Relaxed structures from a DFT study of Al on B's site in BN (F-43m)

They can include metastable forms and reference structures, such as a clean host or a free molecule. Learned potentials proposed many of the starting structures, and made any amorphous part.

A periodic cell (AlB63N64), relaxed in r2SCAN:
128
Lattice="-7.2194 0 7.2194 0 7.2194 7.2194 -7.2194 7.2194 0" pbc="T T T"
Al 0 0 0
B -3.61 1.805 1.805
B -5.413 3.607 1.807
B -1.806 3.61 1.805
N -2.708 2.707 2.707
N -4.511 4.513 2.705
N -6.317 6.316 2.708
N -8.121 8.12 2.709
B -5.414 1.805 3.61
B -1.805 1.805 3.611
B -3.61 3.61 3.611
B -9.026 5.411 3.615
B -5.413 5.413 3.612
B -1.804 5.413 3.608
B -10.83 7.218 3.611
B -7.22 7.217 3.612
B -5.412 9.027 3.618
B -7.216 10.828 3.611
N -4.511 2.707 4.512
N -6.317 4.512 4.511
N -2.708 4.513 4.511
N -8.123 6.316 4.513
N -4.511 6.316 4.512
N -9.925 8.122 4.511
N -6.317 8.12 4.511
N -8.123 9.926 4.512
B -9.028 3.616 5.412
B -5.414 3.61 5.414
B -1.807 3.608 5.414
B -7.219 5.414 5.415
B -3.611 5.414 5.416
B -9.024 7.22 5.417
B -5.414 7.218 5.415
B -10.828 9.022 5.415
B -7.218 9.024 5.415
B -3.616 9.026 5.412
B -5.411 10.822 5.412
N -6.319 2.71 6.317
N -8.122 4.513 6.315
N -4.514 4.511 6.316
N -9.926 6.315 6.314
N -6.318 6.317 6.316
N -2.708 6.317 6.317
N -11.729 8.119 6.319
N -8.12 8.122 6.316
N -4.513 8.121 6.316
N -9.926 9.924 6.315
N -6.317 9.926 6.316
N -8.122 11.727 6.316
B -7.219 3.613 7.221
B -9.024 5.414 7.221
B -5.415 5.415 7.219
B -10.825 7.218 7.221
B -7.22 7.219 7.221
B -3.612 7.217 7.221
B -9.024 9.023 7.22
B -5.415 9.024 7.22
B -12.607 9.052 7.238
B -10.829 10.828 7.222
B -7.219 10.828 7.221
B -9.051 12.605 7.238
N -8.12 2.709 8.119
N -9.927 4.512 8.122
N -6.315 4.513 8.122
N -11.731 6.318 8.119
N -8.121 6.316 8.12
N -4.514 6.315 8.122
N -9.926 8.122 8.122
N -6.317 8.122 8.12
N -2.709 8.118 8.12
N -11.714 9.944 8.12
N -8.122 9.925 8.121
N -4.512 9.925 8.122
N -9.944 11.712 8.12
N -6.317 11.729 8.122
N -13.438 8.219 8.219
N -8.221 13.439 8.218
B -10.827 5.416 9.025
B -7.22 5.414 9.025
B -9.024 7.218 9.024
B -5.415 7.22 9.025
B -10.824 9.027 9.028
B -7.22 9.023 9.025
B -12.63 10.834 9.029
B -9.027 10.823 9.029
B -10.833 12.63 9.027
B -12.606 7.237 9.053
B -14.42 9.05 9.052
B -7.239 12.607 9.052
B -9.052 14.419 9.054
N -8.122 4.51 9.924
N -9.926 6.316 9.926
N -6.315 6.315 9.925
N -11.714 8.123 9.944
N -8.123 8.122 9.925
N -4.513 8.123 9.924
N -13.536 9.944 9.943
N -9.927 9.926 9.926
N -6.316 9.925 9.925
N -11.731 11.732 9.925
N -8.12 11.712 9.944
N -9.946 13.536 9.946
B -10.829 7.222 10.83
B -7.22 7.218 10.827
B -9.027 9.028 10.824
B -10.829 10.83 10.829
B -7.222 10.827 10.831
B -12.631 12.628 10.825
N -8.121 6.317 11.728
N -9.944 8.122 11.713
N -6.318 8.12 11.727
N -11.73 9.926 11.73
N -8.122 9.942 11.715
N -13.537 11.713 11.714
N -9.927 11.733 11.73
N -11.714 13.535 11.712
B -9.051 7.238 12.607
B -7.237 9.05 12.608
B -14.42 12.607 12.609
B -10.824 12.629 12.632
B -12.605 14.42 12.607
N -8.222 8.222 13.437
N -13.436 13.438 13.436
N -9.944 9.944 13.533
N -11.713 11.712 13.536
B -9.053 9.052 14.422
B -10.828 10.827 14.437
B -12.607 12.605 14.42

A periodic cell (AlB139N140), relaxed in r2SCAN:
280
Lattice="0 -10.829 -7.2194 10.829 7.2194 0 7.2194 0 10.829" pbc="T T T"
N 2.734 -8.097 -6.313
N 1.009 -9.82 -6.21
N 9.819 -4.619 -6.21
B 3.621 -9.019 -5.407
B 1.812 -7.208 -5.409
B 5.415 -7.22 -5.412
B 7.208 -5.421 -5.407
B 8.992 -3.628 -5.383
B 10.847 -1.772 -5.383
N 2.732 -9.924 -4.485
N 0.906 -8.096 -4.487
N 4.517 -8.12 -4.507
N 2.712 -6.312 -4.51
N 6.313 -6.32 -4.507
N 4.515 -4.512 -4.513
N 8.097 -4.516 -4.486
N 6.317 -2.707 -4.513
N 9.927 -2.707 -4.508
B 1.81 -9.017 -3.598
B 3.612 -7.218 -3.607
B 7.218 -7.223 -3.605
B 1.807 -5.414 -3.61
B 5.413 -5.415 -3.607
B 9.017 -5.421 -3.597
B 3.614 -3.612 -3.613
B 7.209 -3.611 -3.599
B 10.828 -3.61 -3.606
B 5.418 -1.805 -3.613
B 9.023 -1.803 -3.608
B 10.83 0.012 -3.599
N 2.709 -8.117 -2.702
N 6.317 -8.123 -2.704
N 4.513 -6.317 -2.707
N 8.119 -6.321 -2.701
N 2.712 -4.516 -2.71
N 6.312 -4.512 -2.702
N 9.925 -4.513 -2.704
N 4.519 -2.711 -2.711
N 8.12 -2.706 -2.704
N 11.73 -2.705 -2.706
N 6.318 -0.903 -2.708
N 9.925 -0.9 -2.705
N 8.121 0.902 -2.708
N 11.732 0.91 -2.701
B 3.609 -9.022 -1.804
B 5.415 -7.218 -1.806
B 3.612 -5.416 -1.805
B 7.218 -5.413 -1.803
B 10.828 -5.416 -1.803
B 1.812 -3.621 -1.811
B 5.416 -3.612 -1.803
B 9.023 -3.609 -1.803
B 12.63 -3.609 -1.806
B 3.622 -1.812 -1.811
B 7.22 -1.804 -1.804
B 10.827 -1.803 -1.804
B 5.417 -0.001 -1.805
B 9.022 0 -1.804
B 12.633 0.004 -1.802
B 7.219 1.803 -1.805
B 10.828 1.807 -1.802
N 1.009 -1.01 -1.009
N 4.509 -8.117 -0.906
N 8.123 -8.123 -0.902
N 2.706 -6.314 -0.901
N 6.317 -6.312 -0.907
N 9.926 -6.318 -0.901
N 4.517 -4.517 -0.902
N 8.122 -4.511 -0.901
N 11.73 -4.512 -0.902
N 2.733 -2.733 -0.906
N 6.318 -2.707 -0.901
N 9.926 -2.706 -0.902
N 13.528 -2.706 -0.909
N 4.515 -0.905 -0.903
N 8.121 -0.902 -0.901
N 11.728 -0.9 -0.903
N 6.317 0.901 -0.902
N 9.924 0.903 -0.901
N 8.119 2.704 -0.902
N 11.732 2.708 -0.902
N 9.926 4.508 -0.901
B 5.408 -9.018 -0.011
B 3.607 -7.215 -0.001
B 7.219 -7.209 -0.01
B 5.416 -5.414 -0.001
B 9.025 -5.414 0
B 12.632 -5.415 0
B 3.62 -3.62 0
B 7.22 -3.609 0.001
B 10.828 -3.609 -0.001
B 14.427 -3.608 -0.012
B 1.837 -1.837 -0.018
B 5.416 -1.806 0.001
B 9.024 -1.804 0.001
B 12.629 -1.803 -0.003
Al 0 0 0
B 3.613 -0.002 0.001
B 7.219 -0.001 0.001
B 10.826 0.002 0
B 5.413 1.801 0
B 9.022 1.803 0.001
B 12.632 1.806 0.001
B 7.207 3.597 0.002
B 10.828 3.607 0.002
B 8.992 5.382 0.019
N 6.314 -8.097 0.878
N 4.508 -6.311 0.9
N 8.123 -6.315 0.901
N 11.731 -6.318 0.902
N 2.707 -4.512 0.904
N 6.318 -4.512 0.903
N 9.927 -4.511 0.902
N 13.533 -4.513 0.9
N 4.515 -2.709 0.904
N 8.122 -2.707 0.903
N 11.73 -2.706 0.901
N 15.315 -2.703 0.877
N 2.711 -0.903 0.903
N 6.317 -0.904 0.904
N 9.926 -0.902 0.903
N 13.529 -0.897 0.898
N 4.513 0.901 0.905
N 8.12 0.901 0.904
N 11.728 0.904 0.902
N 6.31 2.699 0.904
N 9.923 2.705 0.905
N 8.096 4.486 0.907
N 11.73 4.509 0.903
B 7.201 -8.993 1.773
B 5.408 -7.207 1.798
B 9.026 -7.218 1.804
B 7.22 -5.413 1.804
B 10.83 -5.414 1.803
B 5.416 -3.61 1.806
B 9.025 -3.609 1.804
B 12.633 -3.609 1.803
B 16.211 -3.591 1.772
B 3.612 -1.806 1.807
B 7.22 -1.806 1.806
B 10.828 -1.804 1.804
B 14.426 -1.797 1.797
B 1.836 0.018 1.838
B 5.415 -0.003 1.807
B 9.023 -0.001 1.806
B 12.629 0.004 1.804
B 7.216 1.8 1.808
B 10.827 1.804 1.807
B 14.435 1.808 1.805
B 9.016 3.597 1.813
B 12.633 3.609 1.807
B 10.809 5.382 1.838
N 6.21 -9.82 2.6
N 8.122 -8.118 2.707
N 6.316 -6.315 2.705
N 9.93 -6.315 2.706
N 4.511 -4.511 2.708
N 8.123 -4.512 2.707
N 11.732 -4.511 2.705
N 15.337 -4.511 2.707
N 6.318 -2.708 2.708
N 9.927 -2.707 2.707
N 13.534 -2.705 2.704
N 4.515 -0.904 2.711
N 8.122 -0.904 2.708
N 11.73 -0.902 2.706
N 15.316 -0.876 2.703
N 6.316 0.899 2.71
N 9.925 0.901 2.709
N 13.528 0.91 2.707
N 8.117 2.7 2.713
N 11.729 2.706 2.71
N 9.922 4.486 2.734
N 13.535 4.512 2.708
N 11.73 6.317 2.712
B 9.057 -8.993 3.628
B 7.22 -7.217 3.608
B 10.841 -7.209 3.611
B 5.414 -5.413 3.609
B 9.026 -5.414 3.608
B 12.637 -5.412 3.609
B 7.22 -3.611 3.609
B 10.831 -3.61 3.607
B 14.437 -3.609 3.609
B 5.416 -1.807 3.611
B 9.025 -1.806 3.609
B 12.634 -1.804 3.607
B 16.212 -1.772 3.59
B 3.62 0.001 3.622
B 7.22 -0.003 3.612
B 10.829 0 3.61
B 14.428 0.012 3.606
B 5.417 1.803 3.614
B 9.023 1.8 3.614
B 12.63 1.808 3.61
B 10.826 3.598 3.623
B 14.438 3.61 3.61
B 12.634 5.413 3.613
N 8.124 -6.317 4.511
N 11.739 -6.311 4.512
N 6.317 -4.512 4.511
N 9.929 -4.513 4.509
N 13.537 -4.512 4.512
N 4.511 -2.709 4.512
N 8.123 -2.709 4.511
N 11.733 -2.708 4.509
N 15.338 -2.707 4.51
N 6.318 -0.905 4.513
N 9.928 -0.904 4.511
N 13.536 -0.9 4.51
N 17.147 -0.898 4.511
N 4.518 0.902 4.52
N 8.122 0.899 4.514
N 11.731 0.902 4.512
N 15.339 0.906 4.512
N 9.926 2.699 4.52
N 13.535 2.708 4.513
N 11.731 4.51 4.516
N 13.537 6.316 4.515
B 7.22 -5.417 5.411
B 10.833 -5.412 5.414
B 5.414 -3.61 5.413
B 9.027 -3.613 5.41
B 12.635 -3.609 5.413
B 7.22 -1.808 5.413
B 10.833 -1.806 5.41
B 14.438 -1.803 5.413
B 5.417 -0.001 5.418
B 9.026 -0.003 5.415
B 12.637 0 5.411
B 16.243 0.003 5.414
B 7.22 1.803 5.416
B 10.829 1.801 5.418
B 14.439 1.807 5.415
B 9.024 3.606 5.419
B 12.634 3.609 5.417
B 14.438 5.413 5.415
N 8.123 -4.519 6.309
N 6.317 -2.71 6.314
N 9.932 -2.712 6.31
N 8.124 -0.906 6.315
N 11.739 -0.903 6.309
N 15.342 -0.902 6.316
N 6.317 0.902 6.318
N 9.929 0.899 6.317
N 13.538 0.903 6.316
N 17.145 0.905 6.318
N 11.732 2.706 6.319
N 15.341 2.708 6.317
N 13.536 4.511 6.318
N 15.339 6.315 6.315
B 7.221 -3.622 7.207
B 9.032 -1.813 7.207
B 7.221 -0.002 7.218
B 10.842 -0.004 7.208
B 14.439 0 7.219
B 9.026 1.803 7.219
B 12.636 1.805 7.219
B 16.242 1.805 7.219
B 10.829 3.609 7.22
B 14.439 3.61 7.22
B 16.243 5.413 7.217
N 8.126 -2.734 8.096
N 6.318 -0.903 8.118
N 9.953 -0.908 8.096
N 8.122 0.9 8.119
N 11.735 0.902 8.12
N 9.927 2.706 8.123
N 13.537 2.707 8.121
N 17.145 2.705 8.121
N 15.341 4.512 8.122
B 7.238 -1.838 8.992
B 9.057 -0.02 8.993
B 10.832 1.804 9.024
B 12.634 3.609 9.023
B 16.242 3.607 9.024
B 14.437 5.414 9.023
N 9.931 0.9 9.928
N 11.734 2.708 9.926
N 13.535 4.51 9.926

A periodic cell (AlB63N64), relaxed in HSE06:
128
Lattice="-7.2194 0 7.2194 0 7.2194 7.2194 -7.2194 7.2194 0" pbc="T T T"
Al 0 -0.001 0.001
B -3.611 1.805 1.806
B -5.414 3.607 1.806
B -1.805 3.611 1.806
B -3.608 5.414 1.806
N -2.707 2.707 2.706
N -4.512 4.512 2.706
N -6.317 6.317 2.709
N -8.121 8.12 2.709
B -5.414 1.804 3.609
B -3.61 3.609 3.611
B -9.027 5.411 3.616
B -5.414 5.413 3.612
B -1.805 5.414 3.608
B -10.829 7.218 3.611
B -7.219 7.218 3.612
B -3.61 7.221 3.611
B -9.024 9.024 3.612
B -5.411 9.027 3.617
B -7.217 10.828 3.611
N -4.512 2.707 4.511
N -6.316 4.512 4.512
N -2.707 4.512 4.511
N -8.123 6.316 4.512
N -4.512 6.316 4.512
N -9.925 8.122 4.512
N -6.316 8.121 4.512
N -8.123 9.925 4.512
B -9.028 3.616 5.412
B -5.414 3.611 5.415
B -10.823 5.41 5.412
B -7.219 5.414 5.416
B -3.611 5.413 5.415
B -9.024 7.219 5.416
B -5.415 7.218 5.415
B -10.828 9.024 5.415
B -7.219 9.024 5.415
B -3.616 9.027 5.412
B -9.025 10.827 5.415
B -5.411 10.822 5.412
N -6.318 2.71 6.317
N -8.122 4.513 6.315
N -4.513 4.512 6.315
N -9.926 6.315 6.315
N -6.317 6.317 6.316
N -2.71 6.317 6.317
N -11.729 8.12 6.317
N -8.121 8.121 6.316
N -4.513 8.121 6.315
N -9.926 9.925 6.315
N -6.317 9.925 6.316
N -8.121 11.728 6.316
B -7.219 3.612 7.22
B -9.024 5.414 7.221
B -5.415 5.415 7.22
B -10.826 7.218 7.221
B -7.219 7.219 7.22
B -3.612 7.218 7.22
B -9.024 9.023 7.22
B -5.414 9.024 7.22
B -12.604 9.054 7.238
B -10.829 10.828 7.221
B -7.219 10.827 7.221
B -3.609 10.828 7.218
B -9.054 12.603 7.238
N -8.12 2.709 8.12
N -9.926 4.512 8.122
N -6.316 4.513 8.122
N -11.729 6.317 8.12
N -8.121 6.316 8.12
N -4.513 6.316 8.122
N -9.926 8.122 8.122
N -6.317 8.122 8.12
N -2.71 8.12 8.12
N -11.713 9.945 8.122
N -8.122 9.925 8.121
N -4.513 9.925 8.122
N -9.945 11.711 8.121
N -6.317 11.728 8.12
N -13.429 8.228 8.228
N -8.229 13.429 8.228
B -7.22 5.414 9.025
B -9.024 7.218 9.025
B -5.415 7.219 9.024
B -10.823 9.027 9.028
B -7.219 9.023 9.025
B -12.63 10.835 9.029
B -9.027 10.822 9.028
B -10.834 12.63 9.028
B -12.604 7.237 9.055
B -14.421 9.053 9.055
B -7.237 12.604 9.054
B -9.054 14.42 9.055
N -8.122 4.512 9.925
N -9.926 6.316 9.925
N -6.316 6.315 9.925
N -11.713 8.123 9.945
N -8.123 8.122 9.925
N -4.513 8.122 9.925
N -13.535 9.945 9.944
N -9.927 9.926 9.926
N -6.316 9.925 9.925
N -11.731 11.731 9.925
N -8.122 11.711 9.945
N -9.946 13.535 9.945
B -7.22 7.218 10.827
B -9.027 9.027 10.824
B -10.829 10.829 10.83
B -7.221 10.828 10.83
B -12.631 12.63 10.824
N -8.121 6.317 11.728
N -9.945 8.123 11.712
N -6.318 8.12 11.727
N -11.731 9.926 11.73
N -8.123 9.944 11.712
N -13.535 11.712 11.712
N -9.927 11.731 11.73
N -11.713 13.534 11.712
B -9.053 7.237 12.605
B -7.237 9.053 12.605
B -14.421 12.604 12.605
B -12.604 14.42 12.605
N -8.229 8.229 13.428
N -13.429 13.429 13.428
N -9.945 9.945 13.534
N -11.713 11.711 13.534
B -9.054 9.053 14.422
B -12.605 12.604 14.421

A periodic cell (AlB63N64), relaxed in DD-RSH-CAM:
128
Lattice="-7.2194 0 7.2194 0 7.2194 7.2194 -7.2194 7.2194 0" pbc="T T T"
Al -7.219 7.219 0.001
B -3.611 1.805 1.806
B -5.414 3.607 1.806
B -1.805 3.611 1.806
B -3.608 5.414 1.806
N -2.707 2.707 2.706
N -4.512 4.512 2.706
N -6.317 6.317 2.709
N -8.121 8.12 2.709
B -5.414 1.805 3.609
B -3.61 3.609 3.611
B -9.027 5.411 3.617
B -5.414 5.413 3.613
B -1.805 5.414 3.609
B -10.829 7.217 3.611
B -7.219 7.218 3.613
B -3.61 7.221 3.611
B -9.024 9.024 3.612
B -5.411 9.027 3.617
B -7.217 10.828 3.611
N -4.512 2.707 4.511
N -6.316 4.512 4.512
N -2.707 4.512 4.511
N -8.123 6.316 4.512
N -4.512 6.316 4.512
N -9.925 8.122 4.512
N -6.316 8.121 4.512
N -8.122 9.925 4.512
B -9.028 3.616 5.412
B -5.414 3.611 5.415
B -10.823 5.41 5.412
B -7.219 5.414 5.416
B -3.611 5.413 5.415
B -9.024 7.219 5.416
B -5.415 7.218 5.416
B -10.828 9.024 5.415
B -7.219 9.024 5.415
B -3.616 9.027 5.412
B -9.025 10.827 5.415
B -5.411 10.822 5.412
N -6.318 2.71 6.317
N -8.122 4.513 6.315
N -4.513 4.512 6.315
N -9.925 6.315 6.315
N -6.317 6.317 6.316
N -2.71 6.317 6.317
N -11.728 8.12 6.317
N -8.121 8.121 6.316
N -4.513 8.121 6.315
N -9.926 9.925 6.315
N -6.317 9.925 6.316
N -8.121 11.728 6.317
B -7.219 3.612 7.221
B -9.024 5.414 7.221
B -5.415 5.415 7.22
B -10.826 7.218 7.221
B -7.219 7.219 7.22
B -3.612 7.218 7.22
B -9.024 9.023 7.22
B -5.415 9.023 7.22
B -12.604 9.054 7.238
B -10.829 10.828 7.222
B -7.219 10.827 7.221
B -3.609 10.828 7.218
B -9.054 12.603 7.239
N -8.12 2.71 8.119
N -9.926 4.512 8.121
N -6.316 4.513 8.122
N -11.729 6.317 8.12
N -8.121 6.316 8.12
N -4.513 6.316 8.122
N -9.926 8.122 8.122
N -6.317 8.122 8.12
N -2.71 8.12 8.12
N -11.713 9.945 8.122
N -8.122 9.925 8.121
N -4.513 9.925 8.121
N -9.945 11.712 8.121
N -6.318 11.728 8.12
N -13.43 8.228 8.227
N -8.228 13.43 8.227
B -7.22 5.414 9.025
B -9.024 7.218 9.025
B -5.415 7.22 9.024
B -10.823 9.027 9.029
B -7.219 9.023 9.025
B -12.631 10.835 9.029
B -9.027 10.822 9.028
B -10.835 12.63 9.028
B -12.604 7.237 9.055
B -14.421 9.053 9.055
B -7.238 12.604 9.055
B -9.054 14.42 9.055
N -8.122 4.512 9.925
N -9.926 6.316 9.925
N -6.316 6.315 9.924
N -11.713 8.122 9.944
N -8.123 8.122 9.925
N -4.513 8.122 9.925
N -13.535 9.945 9.944
N -9.927 9.926 9.926
N -6.316 9.925 9.925
N -11.731 11.731 9.925
N -8.122 11.712 9.945
N -9.946 13.535 9.945
B -7.219 7.218 10.827
B -9.027 9.027 10.824
B -10.829 10.829 10.83
B -7.221 10.828 10.83
B -12.631 12.63 10.824
N -8.121 6.317 11.727
N -9.945 8.123 11.712
N -6.318 8.12 11.727
N -11.731 9.926 11.73
N -8.123 9.944 11.712
N -13.536 11.712 11.712
N -9.927 11.731 11.73
N -11.713 13.535 11.712
B -9.053 7.238 12.605
B -7.237 9.053 12.605
B -14.42 12.604 12.605
B -12.604 14.42 12.605
N -8.228 8.228 13.429
N -13.43 13.43 13.429
N -9.945 9.944 13.534
N -11.713 11.712 13.534
B -9.054 9.053 14.421
B -12.605 12.604 14.421
